Computed properties of CaRuRhP2 (I-4m2)

CaRuRhP2 was built from SrRuRhP2 (I-4m2) by replacing Sr by Ca.

Method
The geometry is from r2SCAN (our DFT code, 500 eV cutoff) under symmetry constraints. Values from the hybrid HSE06 (our DFT code) follow a separate relaxation.

Computing times, on virtual CPUs of a shared Intel Xeon server
Method | k-points | One run
r2SCAN (our DFT code) | 10×10×10 | 70 s on 1 CPU
LAK (VASP) | 10×10×10 | not given
r2SCAN-L (VASP) | 10×10×10 | not given
HSE03 (our DFT code) | 8×8×8 | 92 s on 4 CPUs
HSE06 (our DFT code) | 8×8×8 | 86 s on 4 CPUs
One run is the wall time to compute the 5-atom cell from scratch, at fixed geometry with those k-points, plus any analysis of its bands, orbitals and charges, which differs between methods.

The formation energy's elemental references include orthorhombic P. The plasma energy is the unscreened one, from the bands' slopes on the Fermi surface, which was sampled on a fine grid of its own, and not on the k-mesh. It is not the plasmon's energy, which is shifted by transitions between bands. Among metals that have been measured, Drude fits to optical data mostly come within 10% of such values for simple and noble metals. They are up to about 40% lower for transition metals and their compounds, and lower still for strongly correlated ones. The mean over directions is a root mean square. The resistivity is only the part that phonons cause in a perfect, ordered crystal, by the Boltzmann equation with harmonic phonons and no thermal expansion. In tests, half of 74 compounds measured 1.1 to 2 times r2SCAN's value, or 1.2 to 2.1 times PBEsol's, in part from their defects. A quarter measured more, carbides often several times as much, and a few about a third less than was computed. The mean over directions is the inverse of the mean conductivity, and is near a polycrystal's value. HSE06 tends to make a metal's bands too wide and its moments too large, so a GGA is often nearer to measurement.

Structure
data_CaRuRhP2
_symmetry_space_group_name_H-M 'I-4m2'
_symmetry_Int_Tables_number 119
_cell_length_a 4.002
_cell_length_b 4.002
_cell_length_c 9.867
_cell_angle_alpha 90
_cell_angle_beta 90
_cell_angle_gamma 90
loop_
_atom_site_label
_atom_site_fract_x
_atom_site_fract_y
_atom_site_fract_z
P1 0 0 0.375
Ca1 0 0 0
Ru1 0.5 0 0.25
Rh1 0 0.5 0.25

Properties
Property | Method and value
Formation energy (eV/atom) | r2SCAN gives −1.046, HSE06 gives −1.117
Volume per atom (Å³) | r2SCAN gives 15.81, HSE06 gives 15.53
Resistivity from phonons at 300 K (mean over directions), in μΩ cm | r2SCAN gives 30.4
Drude plasma energy (mean over directions), in eV | r2SCAN gives 3.90

It has no band gap in r2SCAN. It has none in HSE03 or HSE06 either.

Stability
At 0 K, r2SCAN finds no imaginary vibration in a supercell of 320 atoms.